Relaxed structures: WMo3Se4Te4

Sheets with different numbers of (100) layers were taken from layered WMo3Se4Te4, stacked as in the bulk. Indices refer to the conventional cell of the ordered crystal (Cm). On the hexagonal axes of the simpler crystal in which Mo and W aren't told apart, (100) is of the type {0001}. Each sheet stands free in vacuum, and its atoms and in-plane lattice relaxed.

WMo3Se4Te4 (Cm), relaxed in rVV10 (our DFT code):
{"group": "Cm", "cell": {"a": 13.742, "b": 3.481, "c": 12.062, "beta": 98.42}, "sites": [["Mo", "2a", 0.0061, 0.5, 0.4177], ["Mo", "2a", 0.0064, 0.5, 0.9171], ["Mo", "2a", 0.0068, 0, 0.6677], ["Se", "2a", 0.1262, 0, 0.3544], ["Se", "2a", 0.1262, 0.5, 0.1049], ["Se", "2a", 0.1262, 0.5, 0.604], ["Se", "2a", 0.1263, 0, 0.8542], ["Te", "2a", 0.3672, 0.5, 0.3116], ["Te", "2a", 0.3679, 0.5, 0.811], ["Te", "2a", 0.3679, 0, 0.5614], ["Te", "2a", 0.368, 0, 0.0611], ["W", "2a", 0.0068, 0, 0.1686]]}

WMo3Se4Te4 (Cm), relaxed in r2SCAN+D3(BJ) (our DFT code):
{"group": "Cm", "cell": {"a": 13.649, "b": 3.42, "c": 11.851, "beta": 98.32}, "sites": [["Mo", "2a", 0.0061, 0.5, 0.4176], ["Mo", "2a", 0.0064, 0.5, 0.9172], ["Mo", "2a", 0.0067, 0, 0.6677], ["Se", "2a", 0.1248, 0.5, 0.1047], ["Se", "2a", 0.1248, 0, 0.3541], ["Se", "2a", 0.1249, 0.5, 0.6037], ["Se", "2a", 0.125, 0, 0.854], ["Te", "2a", 0.3687, 0.5, 0.3118], ["Te", "2a", 0.3693, 0.5, 0.8112], ["Te", "2a", 0.3693, 0, 0.0613], ["Te", "2a", 0.3694, 0, 0.5616], ["W", "2a", 0.0066, 0, 0.1686]]}

WMo3Se4Te4 (Cm), relaxed in r2SCAN+D3(BJ)-ATM (our DFT code):
{"group": "Cm", "cell": {"a": 13.793, "b": 3.425, "c": 11.87, "beta": 98.26}, "sites": [["Mo", "2a", 0.006, 0.5, 0.4177], ["Mo", "2a", 0.0063, 0.5, 0.9171], ["Mo", "2a", 0.0066, 0, 0.6676], ["Se", "2a", 0.1235, 0.5, 0.1045], ["Se", "2a", 0.1235, 0, 0.3539], ["Se", "2a", 0.1236, 0.5, 0.6036], ["Se", "2a", 0.1237, 0, 0.8538], ["Te", "2a", 0.3701, 0.5, 0.3121], ["Te", "2a", 0.3706, 0.5, 0.8114], ["Te", "2a", 0.3707, 0, 0.0615], ["Te", "2a", 0.3707, 0, 0.5618], ["W", "2a", 0.0066, 0, 0.1686]]}

A sheet of WMo3Se4Te4 (Cm), 1 layer, relaxed in HSE06+D3 (VASP):
12
Lattice="11.7063 0 0 0 3.3785 0 0 0 16.5223" pbc="T T F"
Te 1.954 0 6.543
Te 7.798 0 6.533
Te 4.876 1.689 6.541
Te 10.735 1.689 6.54
Mo 3.905 0 8.39
W 9.747 0 8.394
Mo 0.984 1.689 8.388
Mo 6.827 1.689 8.383
Se 1.955 0 9.993
Se 7.799 0 9.993
Se 4.881 1.689 9.991
Se 10.729 1.689 9.997

A sheet of WMo3Se4Te4 (Cm), 1 layer, relaxed in rVV10 (our DFT code):
12
Lattice="12.0281 0 0 0 3.4717 0 0 0 16.5223" pbc="T T F"
Te 2.008 0 6.508
Te 8.014 0 6.499
Te 5.011 1.736 6.507
Te 11.028 1.736 6.509
Mo 4.012 0 8.392
W 10.013 0 8.396
Mo 1.01 1.736 8.39
Mo 7.016 1.736 8.384
Se 2.008 0 10.026
Se 8.017 0 10.024
Se 5.017 1.736 10.024
Se 11.02 1.736 10.026

A sheet of WMo3Se4Te4 (Cm), 1 layer, relaxed in r2SCAN+D3(BJ) (our DFT code):
12
Lattice="11.8502 0 0 0 3.4203 0 0 0 16.5223" pbc="T T F"
Te 1.978 0 6.54
Te 7.896 0 6.53
Te 4.937 1.71 6.539
Te 10.865 1.71 6.541
Mo 3.952 0 8.391
W 9.865 0 8.394
Mo 0.994 1.71 8.389
Mo 6.913 1.71 8.383
Se 1.978 0 9.996
Se 7.899 0 9.993
Se 4.943 1.71 9.994
Se 10.856 1.71 9.994

A sheet of WMo3Se4Te4 (Cm), 1 layer, relaxed in r2SCAN+D3(BJ)-ATM (our DFT code):
12
Lattice="11.8551 0 0 0 3.4219 0 0 0 16.5223" pbc="T T F"
Te 1.979 0 6.541
Te 7.899 0 6.531
Te 4.939 1.711 6.54
Te 10.869 1.711 6.541
Mo 3.954 0 8.391
W 9.869 0 8.394
Mo 0.995 1.711 8.389
Mo 6.916 1.711 8.383
Se 1.978 0 9.995
Se 7.903 0 9.993
Se 4.945 1.711 9.993
Se 10.86 1.711 9.993

A sheet of WMo3Se4Te4 (Cm), 2 layers, relaxed in HSE06+D3 (VASP):
24
Lattice="11.7044 0 0 0 3.3781 0 0 0 23.3195" pbc="T T F"
Te 1.953 0 6.535
Te 7.795 0 6.526
Te 4.875 1.689 6.534
Te 10.733 1.689 6.533
Mo 3.903 0 8.382
W 9.744 0 8.386
Mo 0.983 1.689 8.379
Mo 6.825 1.689 8.375
Se 1.953 0 9.984
Se 7.798 0 9.983
Se 4.88 1.689 9.982
Se 10.726 1.689 9.987
Te 0.006 0 13.347
Te 5.852 0 13.347
Te 2.93 1.689 13.348
Te 8.773 1.689 13.339
Mo 1.96 0 15.193
Mo 7.802 0 15.188
Mo 4.88 1.689 15.195
W 10.721 1.689 15.199
Se -0.001 0 16.801
Se 5.857 0 16.796
Se 2.931 1.689 16.798
Se 8.774 1.689 16.797

A sheet of WMo3Se4Te4 (Cm), 2 layers, relaxed in rVV10 (our DFT code):
24
Lattice="12.0435 0 0 0 3.4763 0 0 0 23.3195" pbc="T T F"
Te 2.012 0 6.498
Te 8.025 0 6.489
Te 5.018 1.738 6.498
Te 11.043 1.738 6.499
Mo 4.017 0 8.382
W 10.026 0 8.384
Mo 1.012 1.738 8.378
Mo 7.026 1.738 8.373
Se 2.01 0 10.014
Se 8.029 0 10.011
Se 5.024 1.738 10.012
Se 11.035 1.738 10.012
Te 0.002 0 13.319
Te 6.021 0 13.316
Te 3.014 1.738 13.317
Te 9.028 1.738 13.308
Mo 2.015 0 15.198
Mo 8.029 0 15.193
Mo 5.02 1.738 15.201
W 11.029 1.738 15.205
Se 6.027 0 16.83
Se 12.038 0 16.833
Se 3.014 1.738 16.832
Se 9.03 1.738 16.831

A sheet of WMo3Se4Te4 (Cm), 2 layers, relaxed in r2SCAN+D3(BJ) (our DFT code):
24
Lattice="11.8499 0 0 0 3.4205 0 0 0 23.3195" pbc="T T F"
Te 7.895 0 6.542
Te 1.979 0 6.552
Te 4.937 1.71 6.552
Te 10.865 1.71 6.552
Mo 3.952 0 8.404
W 9.865 0 8.404
Mo 0.995 1.71 8.399
Mo 6.914 1.71 8.395
Se 1.977 0 10.006
Se 7.9 0 10.003
Se 4.943 1.71 10.004
Se 10.856 1.71 10.003
Te 0.002 0 13.328
Te 5.924 0 13.326
Te 2.966 1.71 13.326
Te 8.883 1.71 13.318
Mo 1.982 0 15.174
Mo 7.9 0 15.17
Mo 4.94 1.71 15.178
W 10.852 1.71 15.18
Se 5.93 0 16.779
Se 11.843 0 16.78
Se 2.965 1.71 16.781
Se 8.886 1.71 16.779

A sheet of WMo3Se4Te4 (Cm), 2 layers, relaxed in r2SCAN+D3(BJ)-ATM (our DFT code):
24
Lattice="11.8616 0 0 0 3.4239 0 0 0 23.3195" pbc="T T F"
Te 1.981 0 6.521
Te 7.903 0 6.511
Te 4.942 1.712 6.521
Te 10.876 1.712 6.521
Mo 3.956 0 8.371
W 9.875 0 8.372
Mo 0.996 1.712 8.367
Mo 6.92 1.712 8.362
Se 1.979 0 9.973
Se 7.908 0 9.971
Se 4.948 1.712 9.972
Se 10.866 1.712 9.971
Te 0.002 0 13.361
Te 5.93 0 13.358
Te 2.969 1.712 13.359
Te 8.892 1.712 13.35
Mo 1.984 0 15.207
Mo 7.908 0 15.202
Mo 4.945 1.712 15.21
W 10.863 1.712 15.212
Se 5.936 0 16.81
Se 11.855 0 16.811
Se 2.968 1.712 16.812
Se 8.896 1.712 16.81

A sheet of WMo3Se4Te4 (Cm), 3 layers, relaxed in HSE06+D3 (VASP):
36
Lattice="11.7022 0 0 0 3.3776 0 0 0 30.1167" pbc="T T F"
Te 1.953 0 6.538
Te 7.795 0 6.529
Te 4.875 1.689 6.537
Te 10.731 1.689 6.536
Mo 3.903 0 8.386
W 9.743 0 8.389
Mo 0.984 1.689 8.383
Mo 6.825 1.689 8.379
Se 1.953 0 9.987
Se 7.797 0 9.987
Se 4.88 1.689 9.986
Se 10.725 1.689 9.99
Te 0.007 0 13.34
Te 5.851 0 13.341
Te 2.931 1.689 13.341
Te 8.771 1.689 13.332
Mo 1.961 0 15.185
Mo 7.802 0 15.181
Mo 4.88 1.689 15.189
W 10.72 1.689 15.192
Se 0 0 16.791
Se 5.856 0 16.788
Se 2.93 1.689 16.789
Se 8.773 1.689 16.788
Te 3.904 0 20.141
Te 9.745 0 20.132
Te 0.98 1.689 20.14
Te 6.825 1.689 20.14
Mo 5.853 0 21.988
W 11.693 0 21.992
Mo 2.934 1.689 21.986
Mo 8.775 1.689 21.981
Se 3.904 0 23.591
Se 9.746 0 23.591
Se 0.973 1.689 23.595
Se 6.83 1.689 23.589

A sheet of WMo3Se4Te4 (Cm), 3 layers, relaxed in rVV10 (our DFT code):
36
Lattice="12.0495 0 0 0 3.4779 0 0 0 30.1167" pbc="T T F"
Te 2.013 0 6.496
Te 8.029 0 6.487
Te 5.02 1.739 6.496
Te 11.048 1.739 6.497
Mo 4.019 0 8.38
W 10.031 0 8.382
Mo 1.013 1.739 8.375
Mo 7.03 1.739 8.371
Se 2.011 0 10.011
Se 8.033 0 10.009
Se 5.026 1.739 10.01
Se 11.04 1.739 10.01
Te 0.003 0 13.308
Te 6.024 0 13.307
Te 3.017 1.739 13.306
Te 9.033 1.739 13.298
Mo 2.017 0 15.186
Mo 8.033 0 15.182
Mo 5.022 1.739 15.191
W 11.035 1.739 15.194
Se 6.03 0 16.82
Se 12.045 0 16.821
Se 3.015 1.739 16.821
Se 9.036 1.739 16.819
Te 4.02 0 20.116
Te 10.038 0 20.108
Te 1.007 1.739 20.119
Te 7.028 1.739 20.116
Mo 6.027 0 22
W 12.039 0 22.005
Mo 3.021 1.739 21.997
Mo 9.037 1.739 21.992
Se 4.02 0 23.631
Se 10.039 0 23.63
Se 0.999 1.739 23.632
Se 7.034 1.739 23.629

A sheet of WMo3Se4Te4 (Cm), 3 layers, relaxed in r2SCAN+D3(BJ) (our DFT code):
36
Lattice="11.8496 0 0 0 3.4204 0 0 0 30.1167" pbc="T T F"
Te 1.98 0 6.565
Te 7.896 0 6.555
Te 4.937 1.71 6.565
Te 10.865 1.71 6.565
Mo 3.953 0 8.417
W 9.866 0 8.417
Mo 0.995 1.71 8.412
Mo 6.914 1.71 8.408
Se 1.978 0 10.019
Se 7.901 0 10.016
Se 4.943 1.71 10.018
Se 10.856 1.71 10.016
Te 0.003 0 13.34
Te 5.924 0 13.339
Te 2.967 1.71 13.338
Te 8.883 1.71 13.33
Mo 1.983 0 15.185
Mo 7.901 0 15.181
Mo 4.94 1.71 15.19
W 10.853 1.71 15.191
Se 5.93 0 16.789
Se 11.844 0 16.789
Se 2.965 1.71 16.791
Se 8.888 1.71 16.788
Te 3.952 0 20.11
Te 9.87 0 20.102
Te 0.989 1.71 20.112
Te 6.911 1.71 20.11
Mo 5.926 0 21.961
W 11.839 0 21.964
Mo 2.969 1.71 21.959
Mo 8.887 1.71 21.954
Se 3.952 0 23.565
Se 9.873 0 23.563
Se 0.98 1.71 23.564
Se 6.917 1.71 23.563

A sheet of WMo3Se4Te4 (Cm), 3 layers, relaxed in r2SCAN+D3(BJ)-ATM (our DFT code):
36
Lattice="11.8638 0 0 0 3.4245 0 0 0 30.1167" pbc="T T F"
Te 1.982 0 6.501
Te 7.905 0 6.491
Te 4.943 1.712 6.5
Te 10.878 1.712 6.501
Mo 0.996 1.712 8.347
Mo 6.922 1.712 8.342
Mo 3.958 0 8.351
W 9.877 0 8.352
Se 7.91 0 9.95
Se 1.98 0 9.953
Se 4.949 1.712 9.952
Se 10.869 1.712 9.95
Te 0.003 0 13.34
Te 5.932 0 13.339
Te 2.97 1.712 13.338
Te 8.894 1.712 13.33
Mo 1.985 0 15.185
Mo 7.91 0 15.181
Mo 4.946 1.712 15.19
W 10.866 1.712 15.191
Se 5.938 0 16.79
Se 11.858 0 16.789
Se 2.969 1.712 16.791
Se 8.899 1.712 16.789
Te 3.958 0 20.176
Te 9.882 0 20.168
Te 0.991 1.712 20.178
Te 6.92 1.712 20.176
Mo 5.934 0 22.027
W 11.854 0 22.03
Mo 2.973 1.712 22.024
Mo 8.898 1.712 22.019
Se 3.957 0 23.629
Se 9.886 0 23.627
Se 0.982 1.712 23.628
Se 6.925 1.712 23.627
